Relaxed structures: Ni3Al

In Ni3Al, every Al atom was replaced by Fe, Sb or Pt. Each began in the structure of Ni3Al, and the atoms and the lattice relaxed within its symmetry.

Ni3Al (Fm-3m), unstable to distortion according to a learned potential, relaxed in LDA (GPAW):
{"group": "Fm-3m", "cell": {"a": 5.539}, "sites": [["Al", "4a", 0, 0, 0], ["Ni", "4b", 0, 0, 0.5], ["Ni", "8c", 0.25, 0.25, 0.25]]}

Ni3Fe (Fm-3m), spin-polarized, unstable to distortion according to a learned potential, relaxed in PBE (VASP):
{"group": "Fm-3m", "cell": {"a": 5.638}, "sites": [["Fe", "4a", 0, 0, 0], ["Ni", "4b", 0, 0, 0.5], ["Ni", "8c", 0.25, 0.25, 0.25]]}

Ni3Pt (Fm-3m), spin-polarized, unstable to distortion according to a learned potential, relaxed in LDA (GPAW) (doubtful):
{"group": "Fm-3m", "cell": {"a": 5.662}, "sites": [["Ni", "4b", 0, 0, 0.5], ["Ni", "8c", 0.25, 0.25, 0.25], ["Pt", "4a", 0, 0, 0]]}

Ni3Sb (Fm-3m), held on the lattice of Ni3Al, spin-polarized, relaxed in PBE (VASP):
{"group": "Fm-3m", "cell": {"a": 5.671}, "sites": [["Ni", "4b", 0, 0, 0.5], ["Ni", "8c", 0.25, 0.25, 0.25], ["Sb", "4a", 0, 0, 0]]}
